K3Na3Cd3Sn2PbS12 (C2)

K3Na3Cd3Sn2PbS12 was built from KNaCdSnS4 (I-4) by replacing 33.3% of the Sn by Pb in an ordered pattern.

Method
The geometry is from r2SCAN (VASP, 450 eV cutoff) under symmetry constraints. Single-point runs followed with the hybrid HSE06 (VASP). Values from PBEsol (VASP) follow a separate relaxation.

Computing times, on virtual CPUs of a shared AMD EPYC server
Method | k-points | One run
r2SCAN (VASP) | 3×3×3 | 5.1 min on 8 CPUs
PBEsol (VASP) | 3×3×3 | 3.6 min on 6 CPUs
MS2 (VASP) | 3×3×3 | 15 min on 2 CPUs
TASK (VASP) | 3×3×3 | 35 min on 4 CPUs
HSE06 (VASP) | 2×2×2 | 10 min on 16 CPUs
TPSSh (VASP) | 2×2×2 | 11 min on 16 CPUs
One run is the wall time to compute the 24-atom cell from scratch, at fixed geometry with those k-points, plus any analysis of its bands, orbitals and charges, which differs between methods.

Spin-orbit coupling is left out of the properties listed below, though the crystal holds Pb. The formation energy's elemental references include the S8 molecule. Optical values are for the mean permittivity over polarisations, from direct transitions, broadened by 0.1 eV or more, and lack excitons, local fields and phonons. They have a k-mesh of their own (4×4×4), which can leave them a few per cent off. For HSE06 they come from the transitions of r2SCAN, all moved by the difference between the direct gaps, which can jump by a few tenths of an eV where that gap changes its k-point or its bands. The onset of absorption is not the band gap. In tests on known crystals, it was typically 23% too low in PBEsol and 8% too low in r2SCAN, but 9% too high with the hybrid HSE06.

Properties
Band gap (eV): r2SCAN gives 1.98, HSE06 gives 2.59, PBEsol gives 1.55
Formation energy (eV/atom): r2SCAN gives −0.954, PBEsol gives −0.777
Volume per atom (Å³): r2SCAN gives 26.98, PBEsol gives 26.52
Onset of strong absorption (10 per μm), in eV: r2SCAN gives 2.46, HSE06 gives 2.98, PBEsol gives 2.12

In r2SCAN the gap is direct in this ordered cell; the valence edge is mainly S p.

Stability
At 0 K, the machine-learned potential PET-OMAD-S finds a vibration that is very soft or unstable.

Structure
Monoclinic, C2 (No. 5), with a = 22.207 Å, b = 8.736 Å, c = 7.031 Å, β = 108.3°
Na 2b (0, 0.236, 1/2), 4c (0.1666, 0.754, 0.168)
S 4c (0.1042, 0.150, 0.822), 4c (0.2318, 0.145, 0.518), 4c (0.4341, 0.156, 0.155), 4c (0.0943, 0.858, 0.402), 4c (0.2622, 0.350, 0.072), 4c (0.0739, 0.346, 0.273)
K 2a (0, 0.003, 0), 4c (0.1671, 0.498, 0.671)
Cd 4c (0.1680, 0.249, 0.172), 2b (0, 0.753, 1/2)
Pb 2a (0, 0.500, 0)
Sn 4c (0.1669, 0.000, 0.668)